Relaxed structures: W2SSe3

Sheets with different numbers of (001) layers were taken from layered W2SSe3, stacked as in the bulk. Indices refer to the conventional cell of the ordered crystal (Pmc21). On the hexagonal axes of the simpler crystal in which S and Se aren't told apart, (001) is of the type {0001}. Each sheet stands free in vacuum, and its atoms and in-plane lattice relaxed.

W2SSe3 (Pmc21), relaxed in r2SCAN+D3(BJ) (VASP):
{"group": "Pmc2_1", "cell": {"a": 3.266, "b": 5.653, "c": 12.949}, "sites": [["S", "2b", 0.5, 0.1664, 0.1307], ["Se", "2a", 0, 0.3338, 0.8766], ["Se", "2a", 0, 0.3343, 0.6182], ["Se", "2b", 0.5, 0.166, 0.379], ["W", "2a", 0, 0.3295, 0.2479], ["W", "2b", 0.5, 0.1641, 0.7476]]}

W2SSe3 (Pmc21), relaxed in PBE+D3(BJ) (VASP):
{"group": "Pmc2_1", "cell": {"a": 3.248, "b": 5.622, "c": 12.671}, "sites": [["S", "2b", 0.5, 0.1664, 0.1268], ["Se", "2a", 0, 0.3337, 0.881], ["Se", "2a", 0, 0.3345, 0.6138], ["Se", "2b", 0.5, 0.1657, 0.3833], ["W", "2a", 0, 0.3296, 0.2477], ["W", "2b", 0.5, 0.1643, 0.7474]]}

A sheet of W2SSe3 (Pmc21), 1 layer, relaxed in r2SCAN+D3(BJ) (VASP):
6
Lattice="5.6579 0 0 0 3.2693 0 0 0 16.4146" pbc="T T F"
Se 0.941 1.635 6.516
Se 3.766 0 6.552
W 1.864 0 8.216
W 4.729 1.635 8.219
S 0.94 1.635 9.73
Se 3.766 0 9.9

A sheet of W2SSe3 (Pmc21), 1 layer, relaxed in PBE+D3(BJ) (VASP):
6
Lattice="5.6311 0 0 0 3.2542 0 0 0 16.4146" pbc="T T F"
Se 3.748 0 6.531
Se 0.937 1.627 6.497
W 1.856 0 8.218
W 4.705 1.627 8.22
S 0.936 1.627 9.746
Se 3.748 0 9.921

A sheet of W2SSe3 (Pmc21), 2 layers, relaxed in r2SCAN+D3(BJ) (VASP):
12
Lattice="5.6547 0 0 0 3.2674 0 0 0 22.7508" pbc="T T F"
Se 0.94 1.634 6.435
Se 3.763 0 6.471
W 1.861 0 8.136
W 4.726 1.634 8.138
S 0.939 1.634 9.653
Se 3.763 0 9.815
Se 4.718 1.634 12.934
Se 1.888 0 12.967
W 3.791 0 14.631
W 0.931 1.634 14.637
S 4.715 1.634 16.146
Se 1.892 0 16.318

A sheet of W2SSe3 (Pmc21), 2 layers, relaxed in PBE+D3(BJ) (VASP):
12
Lattice="5.6262 0 0 0 3.2513 0 0 0 22.7508" pbc="T T F"
Se 3.744 0 6.521
Se 0.936 1.626 6.488
W 1.853 0 8.209
W 4.702 1.626 8.21
S 0.935 1.626 9.741
Se 3.745 0 9.906
Se 4.695 1.626 12.845
Se 1.877 0 12.874
W 3.77 0 14.561
W 0.927 1.626 14.567
S 4.69 1.626 16.091
Se 1.883 0 16.268
